Relaxed structures: NaLaCd4P4

Films of NaLaCd4P4 with (100) faces were cut to different thicknesses. Each has the bulk's composition, and bare surfaces. Indices refer to the conventional cell of the ordered crystal (P2/m). On the hexagonal axes of the simpler crystal in which Na and La aren't told apart, (100) is of the type {0001}. The in-plane lattice was held at the bulk's, and all atoms relaxed.

The (100) surface of NaLaCd4P4 (P2/m), 7.0 Å film, relaxed in PBEsol (Quantum ESPRESSO):
10
Lattice="4.2887 0 0 0 7.411 0 0 0 18.1322" pbc="T T F"
Cd 0 2.416 6.649
Cd 2.144 6.211 6.864
P 2.144 1.265 7.172
P 0 4.887 7.372
La 2.144 3.643 9.066
Na 0 7.348 9.066
P 0 2.399 10.76
P 2.144 6.021 10.96
Cd 2.144 1.074 11.268
Cd 0 4.87 11.483

The (100) surface of NaLaCd4P4 (P2/m), 14.0 Å film, relaxed in PBEsol (Quantum ESPRESSO):
20
Lattice="4.2887 0 0 0 7.411 0 0 0 25.1416" pbc="T T F"
Cd 0 2.432 6.628
Cd 2.144 6.224 6.875
P 2.144 1.279 7.154
P 0 4.897 7.378
La 2.144 3.643 9.06
Na 0 7.391 9.094
P 0 2.422 10.74
P 2.144 6.068 10.812
Cd 2.144 1.125 11.566
Cd 0 4.89 11.618
Cd 0 2.333 13.523
Cd 2.144 6.098 13.575
P 2.144 1.156 14.329
P 0 4.801 14.402
Na 0 7.244 16.047
La 2.144 3.581 16.082
P 0 2.326 17.763
P 2.144 5.944 17.988
Cd 2.144 1 18.266
Cd 0 4.791 18.513

The (100) surface of NaLaCd4P4 (P2/m), 21.0 Å film, relaxed in PBEsol (Quantum ESPRESSO):
30
Lattice="4.2887 0 0 0 7.411 0 0 0 32.1509" pbc="T T F"
Cd 0 2.436 6.622
Cd 2.144 6.228 6.868
P 2.144 1.283 7.148
P 0 4.902 7.371
La 2.144 3.647 9.053
Na 0 7.393 9.089
P 0 2.427 10.731
P 2.144 6.069 10.811
Cd 2.144 1.128 11.559
Cd 0 4.895 11.617
Cd 0 2.348 13.507
Cd 2.144 6.107 13.579
P 2.144 1.168 14.318
P 0 4.811 14.405
La 2.144 3.58 16.075
Na 0 7.286 16.075
P 0 2.35 17.746
P 2.144 5.993 17.833
Cd 2.144 1.053 18.572
Cd 0 4.813 18.644
Cd 0 2.266 20.534
Cd 2.144 6.033 20.592
P 2.144 1.091 21.34
P 0 4.734 21.419
La 2.144 3.513 23.098
Na 0 7.179 23.062
P 0 2.259 24.78
P 2.144 5.877 25.003
Cd 2.144 0.932 25.283
Cd 0 4.725 25.529
